Relaxed structures: TaSn3SSe7

In TaSn3SSe7, one S atom in 4 was replaced by Br or Te. All runs used one cell of 48 atoms, in which the atoms and the lattice relaxed.

Br substituting for S in TaSn3SSe7 (P3m1), 1 in 4, relaxed in r2SCAN+D3(BJ):
{"group": "P3m1", "cell": {"a": 7.47, "c": 24.924}, "sites": [["Br", "1a", 0, 0, 0.4253], ["S", "3d", 0.5018, 0.0037, 0.4351], ["Se", "1a", 0, 0, 0.1899], ["Se", "1a", 0, 0, 0.6851], ["Se", "1a", 0, 0, 0.9397], ["Se", "1c", "2/3", "1/3", 0.0684], ["Se", "1c", "2/3", "1/3", 0.3122], ["Se", "1c", "2/3", "1/3", 0.5636], ["Se", "1c", "2/3", "1/3", 0.8138], ["Se", "3d", 0.0011, 0.5005, 0.6852], ["Se", "3d", 0.1664, 0.3328, 0.814], ["Se", "3d", 0.1667, 0.3333, 0.5572], ["Se", "3d", 0.1667, 0.3334, 0.0684], ["Se", "3d", 0.1674, 0.3348, 0.3117], ["Se", "3d", 0.5, 0.0001, 0.9397], ["Se", "3d", 0.5003, 0.0006, 0.1895], ["Sn", "1b", "1/3", "2/3", 0.004], ["Sn", "1b", "1/3", "2/3", 0.4917], ["Sn", "1b", "1/3", "2/3", 0.7501], ["Sn", "3d", 0.3331, 0.1666, 0.7496], ["Sn", "3d", 0.3333, 0.1667, 0.004], ["Sn", "3d", 0.3478, 0.1739, 0.4968], ["Ta", "1b", "1/3", "2/3", 0.2503], ["Ta", "3d", 0.3342, 0.1671, 0.2508]]}

Br substituting for S in TaSn3SSe7 (P3m1), 1 in 4, relaxed in rVV10:
{"group": "P3m1", "cell": {"a": 7.639, "c": 24.622}, "sites": [["Br", "1a", 0, 0, 0.4233], ["S", "3d", 0.5021, 0.0041, 0.4334], ["Se", "1a", 0, 0, 0.189], ["Se", "1a", 0, 0, 0.6822], ["Se", "1a", 0, 0, 0.9363], ["Se", "1c", "2/3", "1/3", 0.07], ["Se", "1c", "2/3", "1/3", 0.3142], ["Se", "1c", "2/3", "1/3", 0.5669], ["Se", "1c", "2/3", "1/3", 0.8161], ["Se", "3d", 0.0022, 0.5011, 0.6824], ["Se", "3d", 0.1661, 0.3323, 0.8166], ["Se", "3d", 0.1666, 0.3333, 0.07], ["Se", "3d", 0.1668, 0.3336, 0.5604], ["Se", "3d", 0.1676, 0.3353, 0.3132], ["Se", "3d", 0.5, 0, 0.9362], ["Se", "3d", 0.5004, 0.0008, 0.1883], ["Sn", "1b", "1/3", "2/3", 0.0031], ["Sn", "1b", "1/3", "2/3", 0.4919], ["Sn", "1b", "1/3", "2/3", 0.7505], ["Sn", "3d", 0.333, 0.1665, 0.7493], ["Sn", "3d", 0.3333, 0.1667, 0.0031], ["Sn", "3d", 0.3481, 0.174, 0.4978], ["Ta", "1b", "1/3", "2/3", 0.2508], ["Ta", "3d", 0.3355, 0.1677, 0.2511]]}

Br substituting for S in TaSn3SSe7 (P3m1), 1 in 4, relaxed in r2SCAN+D3(BJ)-ATM:
{"group": "P3m1", "cell": {"a": 7.479, "c": 25.119}, "sites": [["Br", "1a", 0, 0, 0.4257], ["S", "3d", 0.5018, 0.0036, 0.4358], ["Se", "1a", 0, 0, 0.1903], ["Se", "1a", 0, 0, 0.6856], ["Se", "1a", 0, 0, 0.9402], ["Se", "1c", "2/3", "1/3", 0.0678], ["Se", "1c", "2/3", "1/3", 0.3116], ["Se", "1c", "2/3", "1/3", 0.5632], ["Se", "1c", "2/3", "1/3", 0.8133], ["Se", "3d", 0, 0.5, 0.9402], ["Se", "3d", 0.0009, 0.5005, 0.6857], ["Se", "3d", 0.1665, 0.3329, 0.8135], ["Se", "3d", 0.1666, 0.3333, 0.5569], ["Se", "3d", 0.1666, 0.3333, 0.0679], ["Se", "3d", 0.1673, 0.3347, 0.3111], ["Se", "3d", 0.5003, 0.0006, 0.1899], ["Sn", "1b", "1/3", "2/3", 0.004], ["Sn", "1b", "1/3", "2/3", 0.4919], ["Sn", "1b", "1/3", "2/3", 0.7501], ["Sn", "3d", 0.3332, 0.1666, 0.7496], ["Sn", "3d", 0.3333, 0.1667, 0.004], ["Sn", "3d", 0.3478, 0.1739, 0.4969], ["Ta", "1b", "1/3", "2/3", 0.2502], ["Ta", "3d", 0.3343, 0.1672, 0.2506]]}

Te substituting for S in TaSn3SSe7 (P3m1), 1 in 4, relaxed in r2SCAN+D3(BJ):
{"group": "P3m1", "cell": {"a": 7.472, "c": 25.012}, "sites": [["S", "3d", 0.5005, 0.001, 0.4384], ["Se", "1a", 0, 0, 0.1888], ["Se", "1a", 0, 0, 0.6859], ["Se", "1a", 0, 0, 0.9395], ["Se", "1c", "2/3", "1/3", 0.0677], ["Se", "1c", "2/3", "1/3", 0.3109], ["Se", "1c", "2/3", "1/3", 0.5609], ["Se", "1c", "2/3", "1/3", 0.8141], ["Se", "3d", 0.0001, 0.5, 0.9395], ["Se", "3d", 0.1666, 0.3332, 0.0677], ["Se", "3d", 0.1667, 0.3335, 0.8141], ["Se", "3d", 0.167, 0.334, 0.5602], ["Se", "3d", 0.1676, 0.3352, 0.31], ["Se", "3d", 0.5, 0, 0.6859], ["Se", "3d", 0.5004, 0.0009, 0.1882], ["Sn", "1b", "1/3", "2/3", 0.0036], ["Sn", "1b", "1/3", "2/3", 0.4959], ["Sn", "1b", "1/3", "2/3", 0.7499], ["Sn", "3d", 0.3333, 0.1667, 0.0035], ["Sn", "3d", 0.3333, 0.1667, 0.75], ["Sn", "3d", 0.3372, 0.1686, 0.4966], ["Ta", "1b", "1/3", "2/3", 0.2485], ["Ta", "3d", 0.3342, 0.1671, 0.2495], ["Te", "1a", 0, 0, 0.4229]]}

Te substituting for S in TaSn3SSe7 (P3m1), 1 in 4, relaxed in rVV10:
{"group": "P3m1", "cell": {"a": 7.642, "c": 24.702}, "sites": [["S", "3d", 0.5008, 0.0016, 0.4367], ["Se", "1a", 0, 0, 0.1881], ["Se", "1a", 0, 0, 0.6831], ["Se", "1a", 0, 0, 0.9361], ["Se", "1c", "2/3", "1/3", 0.0693], ["Se", "1c", "2/3", "1/3", 0.3131], ["Se", "1c", "2/3", "1/3", 0.5641], ["Se", "1c", "2/3", "1/3", 0.8165], ["Se", "3d", 0, 0.5, 0.6832], ["Se", "3d", 0.0001, 0.5001, 0.9361], ["Se", "3d", 0.1665, 0.3331, 0.0694], ["Se", "3d", 0.1668, 0.3335, 0.8165], ["Se", "3d", 0.1674, 0.3348, 0.3115], ["Se", "3d", 0.1676, 0.3352, 0.5634], ["Se", "3d", 0.5002, 0.0004, 0.187], ["Sn", "1b", "1/3", "2/3", 0.0027], ["Sn", "1b", "1/3", "2/3", 0.496], ["Sn", "1b", "1/3", "2/3", 0.7498], ["Sn", "3d", 0.3333, "1/6", 0.0026], ["Sn", "3d", 0.3334, 0.1667, 0.7498], ["Sn", "3d", 0.3376, 0.1688, 0.4975], ["Ta", "1b", "1/3", "2/3", 0.2495], ["Ta", "3d", 0.3372, 0.1686, 0.2496], ["Te", "1a", 0, 0, 0.4216]]}

Te substituting for S in TaSn3SSe7 (P3m1), 1 in 4, relaxed in r2SCAN+D3(BJ)-ATM:
{"group": "P3m1", "cell": {"a": 7.481, "c": 25.21}, "sites": [["S", "3d", 0.5004, 0.0009, 0.439], ["Se", "1a", 0, 0, 0.1891], ["Se", "1a", 0, 0, 0.6865], ["Se", "1a", 0, 0, 0.94], ["Se", "1c", "2/3", "1/3", 0.0672], ["Se", "1c", "2/3", "1/3", 0.3102], ["Se", "1c", "2/3", "1/3", 0.5604], ["Se", "1c", "2/3", "1/3", 0.8136], ["Se", "3d", 0, 0.5, 0.6865], ["Se", "3d", 0.0001, 0.5, 0.94], ["Se", "3d", 0.1666, 0.3332, 0.0672], ["Se", "3d", 0.1667, 0.3334, 0.8136], ["Se", "3d", 0.1669, 0.3338, 0.5598], ["Se", "3d", 0.1675, 0.335, 0.3094], ["Se", "3d", 0.5004, 0.0008, 0.1886], ["Sn", "1b", "1/3", "2/3", 0.0036], ["Sn", "1b", "1/3", "2/3", 0.4961], ["Sn", "1b", "1/3", "2/3", 0.75], ["Sn", "3d", 0.3333, "1/6", 0.0035], ["Sn", "3d", 0.3333, 0.1667, 0.75], ["Sn", "3d", 0.3371, 0.1686, 0.4967], ["Ta", "1b", "1/3", "2/3", 0.2484], ["Ta", "3d", 0.3341, 0.1671, 0.2494], ["Te", "1a", 0, 0, 0.4234]]}
